Crystal record: Pb2ZnCl6 (I4/mmm)

Pb2ZnCl6 was derived from Ba2CaCl6 (I4/mmm; itself made from Ba2ZnF6 by substitution) by replacing Ba by Pb, then replacing Ca by Zn.

PBE: plane-wave DFT (VASP), gave the structure
HSE06@PBE: hybrid DFT (GPAW), at the PBE geometry

Computing times, on virtual CPUs of a shared Intel Xeon (Granite Rapids) server
Method | k-points | One run
PBE (VASP) | 5×5×5 | not given
r2SCAN (our DFT code) | 5×5×5 | 45 s on 1 CPU
HSE06@PBE (GPAW) | 3×3×3 | not given
One run is the wall time to compute the 9-atom cell from scratch, at fixed geometry with those k-points, plus any analysis of its bands, orbitals and charges, which differs between methods.

The cell's proportions changed by 25% as it relaxed. A machine-learned potential finds that this structure, once disturbed, distorts and gains at least 125 meV per atom. The HSE06@PBE k-mesh misses a band edge, which was reached by a step of 0.21 eV along the PBE bands. Spin-orbit coupling is left out of the properties listed below, though the crystal holds Pb.

The crystal is tetragonal (I4/mmm). Its primitive cell in JSON:
{"lattice_angstrom": [[0.0, -4.8275, 0.0], [-4.8275, 0.0, 0.0], [2.4138, -2.4138, -9.6253]], "species": ["Cl", "Cl", "Cl", "Cl", "Cl", "Cl", "Zn", "Pb", "Pb"], "fractional": [[0.6262, 0.3738, 0.7476], [0.3738, 0.6262, 0.2524], [0.5, 0.0, 0.0], [0.25, 0.25, 0.5], [0.75, 0.75, 0.5], [0.0, 0.5, 0.0], [0.5, 0.5, 0.0], [0.8433, 0.1567, 0.3134], [0.1567, 0.8433, 0.6866]]}

Band gap (eV): PBE gives 2.05, HSE06@PBE gives 3.29
Formation energy (eV/atom): PBE gives −1.015
Volume per atom (Å³): PBE gives 24.92
Harmonic-mean electron mass (m_e): PBE gives 0.428

In PBE the gap is indirect; the valence edge is mainly Cl p and Zn d; the conduction edge is mainly Pb p. LDA in our DFT code disagrees on the volume per atom, giving 22.05 Å³.

At 0 K, PBE in our DFT code finds it unstable, with imaginary vibration at the zone centre (down to 70i cm⁻¹).